Relaxed structures: Si8CGe7

One point defect at a time was put into Si8CGe7: O interstitial; H interstitial. The perfect cell has 32 atoms. Its lattice was held, and the atoms relaxed.

Si8CGe7 (Cm), relaxed in PBEsol:
{"group": "Cm", "cell": {"a": 12.513, "b": 7.584, "c": 9.06, "beta": 133.41}, "sites": [["C", "2a", 0.0842, 0, 0.6689], ["Ge", "2a", 0.0819, 0.5, 0.6692], ["Ge", "2a", 0.1594, 0, 0.3386], ["Ge", "2a", 0.1833, 0.5, 0.3416], ["Ge", "4b", 0.3341, 0.2449, 0.1663], ["Ge", "4b", 0.4122, 0.2482, 0.8239], ["Si", "2a", 0.2446, 0, 0.6682], ["Si", "2a", 0.2659, 0.5, 0.6644], ["Si", "2a", 0.3503, 0, 0.3396], ["Si", "2a", 0.3905, 0.5, 0.3759], ["Si", "4b", 0.0239, 0.2568, 0.1643], ["Si", "4b", 0.0998, 0.2192, 0.8123]]}

A neutral O interstitial in Si8CGe7 (Cm), 32-atom cell, relaxed in PBEsol:
33
Lattice="0 -7.5843 0 0.015 3.7921 6.5809 -12.5129 0 -0.0286" pbc="T T T"
Ge -12.485 -5.676 1.134
Ge -12.485 -1.909 1.134
Si -2.384 -5.924 1.231
Ge -6.205 -5.68 1.154
Ge -6.205 -1.904 1.154
Si -2.384 -1.661 1.231
Si -8.608 -5.345 1.288
Si -8.608 -2.239 1.288
Ge -9.319 0 1.982
C -9.355 -3.792 2.146
Si -11.359 -3.792 2.152
Si -5.337 -3.792 2.202
Ge -3.018 -3.792 2.175
Si -11.637 0 2.166
Si -5.089 0 2.167
C -3.078 0 2.177
Si -8.728 -3.792 3.953
Si -2.459 0 4.109
Ge -12.343 -3.792 4.321
Ge -6.364 -3.792 4.298
Si -8.491 0 4.316
Ge -6.123 0 4.32
Ge -0.052 0 4.342
Si -2.21 -3.792 4.353
Si -11.726 -1.866 5.488
Si -5.49 -1.943 5.481
Ge -3.097 -1.933 5.482
Si -11.726 1.866 5.488
Si -5.49 1.943 5.481
Ge -3.097 1.933 5.482
Ge -9.354 -2.015 5.563
Ge -9.354 2.015 5.563
O -9.085 -3.792 6.524

A neutral O interstitial in Si8CGe7 (Cm), 32-atom cell, relaxed in r2SCAN:
33
Lattice="0 -7.5982 0 0.0109 3.7991 6.5853 -12.5538 0 -0.0207" pbc="T T T"
Ge -12.518 -5.691 1.135
Ge -12.518 -1.907 1.135
Si -2.384 -5.923 1.231
Ge -6.225 -5.69 1.152
Ge -6.225 -1.908 1.152
Si -2.384 -1.676 1.231
Si -8.636 -5.363 1.291
Si -8.636 -2.235 1.291
Ge -9.36 0 1.996
Si -11.406 -3.799 2.164
C -9.372 -3.799 2.157
Si -5.362 -3.799 2.2
Ge -3.041 -3.799 2.182
Si -11.681 0 2.178
Si -5.119 0 2.177
C -3.088 0 2.184
Si -8.733 -3.799 3.962
Si -2.451 0 4.127
Ge -12.405 -3.799 4.331
Ge -6.365 -3.799 4.308
Si -8.525 0 4.331
Ge -6.155 0 4.332
Si -2.235 -3.799 4.359
Ge -0.042 0 4.35
Si -11.765 -1.877 5.492
Si -5.504 -1.94 5.487
Ge -3.111 -1.934 5.486
Si -11.765 1.877 5.492
Si -5.504 1.94 5.487
Ge -3.111 1.934 5.486
Ge -9.395 -2.032 5.573
Ge -9.395 2.033 5.573
O -9.164 -3.799 6.534

A neutral H interstitial in Si8CGe7 (Cm), 32-atom cell, relaxed in PBEsol:
33
Lattice="0 -7.5843 0 0.015 3.7921 6.5809 -12.5129 0 -0.0286" pbc="T T T"
H -8.402 0 0.586
Ge -6.275 -5.705 1.144
Ge -12.494 -5.64 1.069
Ge -12.494 -1.944 1.069
Ge -6.275 -1.88 1.144
Si -2.399 -5.915 1.204
Si -2.399 -1.669 1.204
Si -8.703 -5.353 1.285
Si -8.703 -2.232 1.285
Si -11.623 0 2.02
Ge -9.272 0 2.046
C -3.1 0 2.139
Si -11.38 -3.792 2.167
C -9.397 -3.792 2.242
Si -5.41 -3.792 2.18
Ge -3.076 -3.792 2.16
Si -5.118 0 2.151
Si -8.767 -3.792 4.146
Si -2.473 0 4.051
Ge -0.072 0 4.205
Ge -12.375 -3.792 4.32
Ge -6.381 -3.792 4.314
Si -2.24 -3.792 4.334
Si -8.468 0 4.28
Ge -6.094 0 4.329
Si -11.734 -1.821 5.412
Si -11.734 1.821 5.412
Si -5.496 -1.947 5.489
Ge -3.107 -1.92 5.456
Ge -9.348 -1.839 5.489
Ge -9.348 1.839 5.489
Si -5.496 1.947 5.489
Ge -3.107 1.92 5.456

A neutral H interstitial in Si8CGe7 (Cm), 32-atom cell, relaxed in r2SCAN:
33
Lattice="0 -7.5982 0 0.0109 3.7991 6.5853 -12.5538 0 -0.0207" pbc="T T T"
H -8.428 0 0.705
Ge -12.53 -5.658 1.067
Ge -6.284 -5.702 1.142
Ge -12.53 -1.94 1.067
Ge -6.284 -1.896 1.142
Si -2.403 -5.914 1.198
Si -2.403 -1.684 1.198
Si -8.724 -5.374 1.278
Si -8.724 -2.224 1.278
Si -11.678 0 2.035
Ge -9.324 0 2.085
C -3.112 0 2.142
Si -11.429 -3.799 2.164
C -9.422 -3.799 2.228
Si -5.428 -3.799 2.191
Ge -3.093 -3.799 2.165
Si -5.153 0 2.153
Si -2.47 0 4.066
Si -8.775 -3.799 4.152
Ge -0.066 0 4.22
Ge -12.432 -3.799 4.318
Ge -6.386 -3.799 4.33
Si -2.261 -3.799 4.338
Si -8.503 0 4.302
Ge -6.127 0 4.333
Si -11.778 -1.837 5.415
Si -11.778 1.837 5.415
Si -5.514 -1.94 5.49
Ge -3.124 -1.924 5.455
Ge -9.393 -1.845 5.482
Ge -9.393 1.845 5.482
Si -5.514 1.94 5.49
Ge -3.124 1.924 5.455
